Relaxed structures: NiCu3

One point defect at a time was put into NiCu3: Cu-on-Ni antisite; Cu vacancy (next to 10 Cu and 2 Ni). The perfect cell has 32 atoms. Its lattice was held, and the atoms relaxed.

A neutral Cu-on-Ni antisite in NiCu3 (Cmmm), 32-atom cell, relaxed in PBEsol (VASP):
{"group": "Fmmm", "cell": {"a": 10.031, "b": 10.05, "c": 14.023}, "sites": [["Cu", "4b", 0, 0, 0.5], ["Cu", "8c", 0, 0.25, 0.25], ["Cu", "8e", 0.25, 0.25, 0], ["Cu", "8g", 0.2491, 0, 0], ["Cu", "8i", 0, 0, 0.2503], ["Cu", "32p", 0.125, 0.1248, 0.1253], ["Cu", "32p", 0.1255, 0.1256, 0.3746], ["Ni", "4a", 0, 0, 0], ["Ni", "8d", 0.25, 0, 0.25], ["Ni", "8f", 0.25, 0.25, 0.25], ["Ni", "8h", 0, 0.2486, 0]]}

A neutral Cu vacancy (next to 10 Cu and 2 Ni) in NiCu3 (Cmmm), 32-atom cell, relaxed in PBEsol (VASP):
{"group": "Fmmm", "cell": {"a": 10.031, "b": 10.05, "c": 14.023}, "sites": [["Cu", "4b", 0, 0, 0.5], ["Cu", "8d", 0.25, 0, 0.25], ["Cu", "8f", 0.25, 0.25, 0.25], ["Cu", "8h", 0, 0.2466, 0], ["Cu", "32p", 0.1235, 0.123, 0.1232], ["Cu", "32p", 0.1252, 0.1257, 0.3754], ["Ni", "8c", 0, 0.25, 0.25], ["Ni", "8e", 0.25, 0.25, 0], ["Ni", "8g", 0.2494, 0, 0], ["Ni", "8i", 0, 0, 0.2498]]}
